Relaxed structures: ZrI2Cl

One point defect at a time was put into ZrI2Cl: I-on-Cl antisite; I vacancy (site 3 of 3). The perfect cell has 32 atoms. Its lattice was held, and the atoms relaxed.

A neutral I-on-Cl antisite in ZrI2Cl (Amm2), 32-atom cell, relaxed in r2SCAN+D3(BJ):
32
Lattice="-6.4235 0 -7.318 -6.4235 0 7.318 0 12.3302 0" pbc="T T T"
I -6.383 12.317 -4.949
I -6.408 4.111 -4.777
I -6.42 8.3 -4.684
Zr -8.147 6.183 -3.645
Zr -4.693 6.186 -3.639
Cl -9.635 4.392 -2.626
Cl -3.212 4.414 -2.58
Cl -9.635 7.895 -2.503
Cl -3.212 7.922 -2.523
I -9.635 12.088 -2.493
I -3.212 12.299 -2.46
I -6.425 6.12 -1.256
I -6.506 2.034 -1.194
I -6.372 10.173 -1.046
Zr -4.724 0.025 -0.012
Zr -1.699 0.025 -0.012
Zr -11.117 12.261 -0.033
Zr -8.153 12.261 -0.033
Cl -9.635 1.694 1.032
Cl -9.635 10.506 1.064
Cl -3.212 10.635 1.084
I -3.212 2.144 1.224
I -9.635 6.231 1.217
I -3.212 6.307 1.216
I -6.464 12.317 2.369
I -6.439 4.111 2.541
I -6.427 8.3 2.634
Zr -8.154 6.186 3.679
Zr -4.7 6.183 3.673
I -6.341 2.034 6.124
I -6.422 6.12 6.062
I -6.476 10.173 6.272

A neutral I-on-Cl antisite in ZrI2Cl (Amm2), 32-atom cell, relaxed in rVV10:
32
Lattice="-6.38 0 -7.2549 -6.38 0 7.2549 0 12.1929 0" pbc="T T T"
I -6.351 3.997 -4.789
I -6.346 12.185 -4.812
I -6.38 8.272 -4.705
Zr -8.007 6.111 -3.604
Zr -4.746 6.121 -3.594
Cl -9.57 4.311 -2.589
Cl -3.19 4.343 -2.537
Cl -9.57 7.832 -2.465
Cl -3.19 7.868 -2.483
I -9.57 11.966 -2.501
I -3.19 12.169 -2.481
I -6.465 2.078 -1.229
I -6.384 6.046 -1.145
I -6.336 9.986 -1.097
Zr -4.772 0.014 -0.01
Zr -1.608 0.014 -0.01
Zr -11.125 12.124 -0.02
Zr -8.015 12.124 -0.02
Cl -9.57 1.707 1.036
Cl -9.57 10.366 1.08
Cl -3.19 10.474 1.083
I -3.19 2.159 1.207
I -9.57 6.174 1.176
I -3.19 6.235 1.172
I -6.414 12.185 2.443
I -6.409 3.997 2.466
I -6.38 8.272 2.55
Zr -8.014 6.121 3.661
Zr -4.753 6.111 3.651
I -6.295 2.078 6.026
I -6.376 6.046 6.11
I -6.424 9.986 6.158

A neutral I vacancy (site 3 of 3) in ZrI2Cl (Amm2), 32-atom cell, relaxed in r2SCAN+D3(BJ):
31
Lattice="-6.4235 0 -7.318 -6.4235 0 7.318 0 12.3302 0" pbc="T T T"
I -6.424 4.21 -4.989
I -6.424 0.069 -4.943
I -6.424 8.319 -4.691
Zr -8.149 6.176 -3.685
Zr -4.698 6.176 -3.685
Cl -9.552 4.241 -2.715
Cl -3.295 4.241 -2.715
Cl -9.71 7.866 -2.55
Cl -3.137 7.866 -2.55
I -9.613 12.26 -2.457
I -3.234 12.26 -2.457
I -6.424 6.116 -1.323
I -6.424 2.042 -1.11
I -6.424 10.147 -0.988
Zr -11.117 0.007 -0.008
Zr -1.73 0.007 -0.008
Zr -8.149 12.293 0.017
Zr -4.698 12.293 0.017
Cl -9.617 1.76 1.059
Cl -3.23 1.76 1.059
Cl -9.672 10.59 1.124
Cl -3.175 10.59 1.124
I -9.407 6.556 1.3
I -3.44 6.556 1.3
I -6.424 12.255 2.408
I -6.424 4.012 2.557
Zr -8.141 5.997 3.802
Zr -4.706 5.997 3.802
I -6.424 6.292 6.113
I -6.424 2.087 6.179
I -6.424 10.24 6.219

A neutral I vacancy (site 3 of 3) in ZrI2Cl (Amm2), 32-atom cell, relaxed in rVV10:
31
Lattice="-6.38 0 -7.2549 -6.38 0 7.2549 0 12.1929 0" pbc="T T T"
I -6.38 4.088 -4.92
I -6.38 0.07 -4.804
I -6.38 8.296 -4.679
Zr -8.06 6.119 -3.634
Zr -4.7 6.119 -3.634
Cl -9.522 4.234 -2.552
Cl -3.238 4.234 -2.552
Cl -9.681 7.867 -2.572
Cl -3.079 7.867 -2.572
I -9.549 12.131 -2.472
I -3.211 12.131 -2.472
I -6.38 2.082 -1.159
I -6.38 6.079 -1.218
I -6.38 9.964 -1.03
Zr -11.135 12.18 -0.004
Zr -8.009 12.152 0.023
Zr -4.751 12.152 0.023
Zr -1.625 12.18 -0.004
Cl -9.556 1.75 1.065
Cl -3.204 1.75 1.065
Cl -9.607 10.433 1.12
Cl -3.153 10.433 1.12
I -9.384 6.451 1.213
I -3.376 6.451 1.213
I -6.38 3.919 2.44
I -6.38 12.075 2.478
Zr -8.042 5.958 3.724
Zr -4.718 5.958 3.724
I -6.38 2.119 6.074
I -6.38 6.147 6.129
I -6.38 10.037 6.1
